Relaxed structures: Y3Si5N9O

In Y3Si5N9O, every Y atom was replaced by Al or Lu. Each began in the structure of Y3Si5N9O, and the atoms and the lattice relaxed within its symmetry.

Y3Si5N9O (Pbcm), relaxed in HSE06:
{"group": "Pbcm", "cell": {"a": 4.966, "b": 16.128, "c": 10.647}, "sites": [["N", "4a", 0, 0, 0], ["N", "4d", 0.0592, 0.5631, 0.75], ["N", "4d", 0.4058, 0.0758, 0.25], ["N", "8e", 0.0233, 0.6706, 0.556], ["N", "8e", 0.3904, 0.2175, 0.1209], ["N", "8e", 0.4472, 0.0677, 0.6201], ["O", "4d", 0.0811, 0.6674, 0.25], ["Si", "4c", 0.1828, 0.25, 0], ["Si", "4d", 0.2517, 0.17, 0.25], ["Si", "4d", 0.3906, 0.5271, 0.75], ["Si", "8e", 0.104, 0.0762, 0.6037], ["Y", "4d", 0.2954, 0.7041, 0.75], ["Y", "8e", 0.3373, 0.6, 0.0711]]}

Y3Si5N9O (Pbcm), relaxed in PBEsol:
{"group": "Pbcm", "cell": {"a": 4.962, "b": 16.127, "c": 10.648}, "sites": [["N", "4a", 0, 0, 0], ["N", "4d", 0.0569, 0.5632, 0.75], ["N", "4d", 0.4062, 0.0758, 0.25], ["N", "8e", 0.0262, 0.6709, 0.5559], ["N", "8e", 0.3929, 0.2177, 0.1208], ["N", "8e", 0.4499, 0.0684, 0.6192], ["O", "4d", 0.0839, 0.6674, 0.25], ["Si", "4c", 0.1828, 0.25, 0], ["Si", "4d", 0.2514, 0.1703, 0.25], ["Si", "4d", 0.3892, 0.5274, 0.75], ["Si", "8e", 0.105, 0.0767, 0.6033], ["Y", "4d", 0.2959, 0.7039, 0.75], ["Y", "8e", 0.3366, 0.5998, 0.0717]]}

Y3Si5N9O (Pbcm), relaxed in r2SCAN:
{"group": "Pbcm", "cell": {"a": 4.974, "b": 16.151, "c": 10.663}, "sites": [["N", "4a", 0, 0, 0], ["N", "4d", 0.0588, 0.5629, 0.75], ["N", "4d", 0.404, 0.0758, 0.25], ["N", "8e", 0.0231, 0.6706, 0.556], ["N", "8e", 0.3895, 0.2176, 0.121], ["N", "8e", 0.4471, 0.0676, 0.6202], ["O", "4d", 0.0818, 0.6671, 0.25], ["Si", "4c", 0.1825, 0.25, 0], ["Si", "4d", 0.2511, 0.17, 0.25], ["Si", "4d", 0.3902, 0.5271, 0.75], ["Si", "8e", 0.1042, 0.0762, 0.6037], ["Y", "4d", 0.2961, 0.704, 0.75], ["Y", "8e", 0.3375, 0.5999, 0.0714]]}

Al3Si5N9O (Pbcm), unstable to distortion according to a learned potential, relaxed in PBEsol:
{"group": "Pbcm", "cell": {"a": 4.72, "b": 15.855, "c": 9.852}, "sites": [["Al", "4d", 0.2574, 0.7257, 0.75], ["Al", "8e", 0.3103, 0.6184, 0.0517], ["N", "4a", 0, 0, 0], ["N", "4d", 0.0159, 0.55, 0.75], ["N", "4d", 0.497, 0.0683, 0.25], ["N", "8e", 0.0183, 0.6743, 0.5615], ["N", "8e", 0.462, 0.213, 0.1179], ["N", "8e", 0.4915, 0.0859, 0.6075], ["O", "4d", 0.0426, 0.6722, 0.25], ["Si", "4c", 0.218, 0.25, 0], ["Si", "4d", 0.3053, 0.1597, 0.25], ["Si", "4d", 0.3748, 0.5344, 0.75], ["Si", "8e", 0.1332, 0.0755, 0.6001]]}

Al3Si5N9O (Pbcm), unstable to distortion according to a learned potential, relaxed in r2SCAN:
{"group": "Pbcm", "cell": {"a": 4.718, "b": 15.853, "c": 9.861}, "sites": [["Al", "4d", 0.2539, 0.7282, 0.75], ["Al", "8e", 0.3139, 0.6188, 0.0483], ["N", "4a", 0, 0, 0], ["N", "4d", 0.0196, 0.5509, 0.75], ["N", "4d", 0.4943, 0.0683, 0.25], ["N", "8e", 0.0173, 0.674, 0.561], ["N", "8e", 0.4617, 0.2127, 0.1177], ["N", "8e", 0.4878, 0.0849, 0.6079], ["O", "4d", 0.0376, 0.6731, 0.25], ["Si", "4c", 0.2177, 0.25, 0], ["Si", "4d", 0.3076, 0.1596, 0.25], ["Si", "4d", 0.377, 0.5343, 0.75], ["Si", "8e", 0.1308, 0.075, 0.6005]]}

Lu3Si5N9O (Pbcm), relaxed in PBEsol:
{"group": "Pbcm", "cell": {"a": 4.922, "b": 16.047, "c": 10.509}, "sites": [["Lu", "4d", 0.2902, 0.7047, 0.75], ["Lu", "8e", 0.33, 0.6021, 0.0701], ["N", "4a", 0, 0, 0], ["N", "4d", 0.0526, 0.5631, 0.75], ["N", "4d", 0.4211, 0.0746, 0.25], ["N", "8e", 0.0259, 0.6719, 0.5559], ["N", "8e", 0.4049, 0.2171, 0.1202], ["N", "8e", 0.4571, 0.0728, 0.6173], ["O", "4d", 0.0771, 0.668, 0.25], ["Si", "4c", 0.1893, 0.25, 0], ["Si", "4d", 0.2608, 0.1691, 0.25], ["Si", "4d", 0.3887, 0.529, 0.75], ["Si", "8e", 0.1093, 0.0772, 0.6026]]}

Lu3Si5N9O (Pbcm), relaxed in r2SCAN:
{"group": "Pbcm", "cell": {"a": 4.929, "b": 16.053, "c": 10.519}, "sites": [["Lu", "4d", 0.2907, 0.7049, 0.75], ["Lu", "8e", 0.3314, 0.602, 0.0698], ["N", "4a", 0, 0, 0], ["N", "4d", 0.0546, 0.5629, 0.75], ["N", "4d", 0.4184, 0.0746, 0.25], ["N", "8e", 0.0239, 0.6715, 0.5559], ["N", "8e", 0.4013, 0.2169, 0.1203], ["N", "8e", 0.4541, 0.0718, 0.6181], ["O", "4d", 0.0759, 0.6677, 0.25], ["Si", "4c", 0.1882, 0.25, 0], ["Si", "4d", 0.26, 0.1689, 0.25], ["Si", "4d", 0.3897, 0.5287, 0.75], ["Si", "8e", 0.108, 0.0768, 0.6029]]}
